Relaxed structures: HfZr3O8

In HfZr3O8, every O atom was replaced by S or Se. Each began in the structure of HfZr3O8, and the atoms and the lattice relaxed within its symmetry.

HfZr3O8 (C2/m), unstable to distortion according to a learned potential, relaxed in PBEsol (VASP):
{"group": "C2/m", "cell": {"a": 11.856, "b": 3.575, "c": 6.191, "beta": 100.02}, "sites": [["Hf", "2c", 0, 0, 0.5], ["O", "4i", 0.0616, 0, 0.1895], ["O", "4i", 0.0621, 0.5, 0.6851], ["O", "4i", 0.1865, 0, 0.5623], ["O", "4i", 0.1872, 0.5, 0.0623], ["Zr", "2b", 0, 0.5, 0], ["Zr", "4i", 0.2497, 0.5, 0.7494]]}

HfZr3S8 (C2/m), relaxed in PBEsol (VASP):
{"group": "C2/m", "cell": {"a": 14.736, "b": 4.69, "c": 6.384, "beta": 91.9}, "sites": [["Hf", "2c", 0, 0, 0.5], ["S", "4i", 0.072, 0, 0.8609], ["S", "4i", 0.073, 0.5, 0.3683], ["S", "4i", 0.176, 0, 0.3829], ["S", "4i", 0.1766, 0.5, 0.886], ["Zr", "2b", 0, 0.5, 0], ["Zr", "4i", 0.2486, 0.5, 0.2509]]}

HfZr3Se8 (C2/m), relaxed in PBEsol (VASP):
{"group": "C2/m", "cell": {"a": 15.49, "b": 4.962, "c": 6.613, "beta": 92.98}, "sites": [["Hf", "2c", 0, 0, 0.5], ["Se", "4i", 0.0738, 0, 0.8692], ["Se", "4i", 0.0744, 0.5, 0.375], ["Se", "4i", 0.1741, 0, 0.3766], ["Se", "4i", 0.1755, 0.5, 0.8762], ["Zr", "2b", 0, 0.5, 0], ["Zr", "4i", 0.2487, 0.5, 0.2504]]}
